Zr2PdNi3In2 (P-4m2)

Zr2PdNi3In2 was built from Zr2PdCu3In2 (P-4m2) by replacing Cu by Ni.

How was it computed?
Our DFT code relaxed the cell in r2SCAN, with our DFT code's soft PAW datasets, plane waves to 500 eV, Gaussian smearing of 0.1 eV. A copy was also relaxed with PBEsol (our DFT code).

Computing times, on virtual CPUs of a shared AMD EPYC server
Method | k-points | One run
r2SCAN (our DFT code) | 8×8×6 | 84 s on 1 CPU
PBEsol (our DFT code) | 8×8×6 | 58 s on 1 CPU
SCAN+rVV10 (VASP) | 8×8×6 | not given
LAK (VASP) | 8×8×6 | not given
HSE06 (our DFT code) | 7×7×5 | 65 s on 6 CPUs
One run is the wall time to compute the 8-atom cell from scratch, at fixed geometry with those k-points, plus any analysis of its bands, orbitals and charges, which differs between methods.

The properties listed below are for a state with no moment on Ni. The resistivity is only the part that phonons cause in a perfect, ordered crystal, by the Boltzmann equation with harmonic phonons and no thermal expansion. In tests, half of 74 compounds measured 1.1 to 2 times r2SCAN's value, or 1.2 to 2.1 times PBEsol's, in part from their defects. A quarter measured more, carbides often several times as much, and a few about a third less than was computed. With a mean free path under about 3 nm a real metal's resistivity begins to saturate. That is left out, and may be why PBEsol puts titanium's and vanadium's about 25% high. Vanadium's is 60% high in r2SCAN, which makes its coupling too strong. The mean over directions is the inverse of the mean conductivity, and is near a polycrystal's value.

Where are the atoms?
{"space_group": "P-4m2 (No. 115)", "abc_angstrom": [4.488, 4.488, 6.376], "angles": [90, 90, 90], "sites": [["Ni", "1b", 0.5, 0.5, 0], ["Ni", "1c", 0.5, 0.5, 0.5], ["Ni", "1d", 0, 0, 0.5], ["Zr", "2g", 0, 0.5, 0.2603], ["Pd", "1a", 0, 0, 0], ["In", "2g", 0.5, 0, 0.255]]}

What does the calculation predict?
Formation energy (eV/atom): r2SCAN gives −0.503, PBEsol gives −0.507
Volume per atom (Å³): r2SCAN gives 16.05, PBEsol gives 15.75
Resistivity from phonons at 300 K (mean over directions), in μΩ cm: r2SCAN gives 68.3, PBEsol gives 64.9
Bulk modulus (GPa): PBEsol gives 157

It has no band gap in r2SCAN, and the states at the Fermi level are mainly Ni d and Zr d. It has none in HSE06 either.

What is known of its stability?
At 0 K, r2SCAN finds no imaginary vibration in a supercell of 144 atoms, though the machine-learned potential MACE-MPA-0 finds a vibration that is very soft or unstable.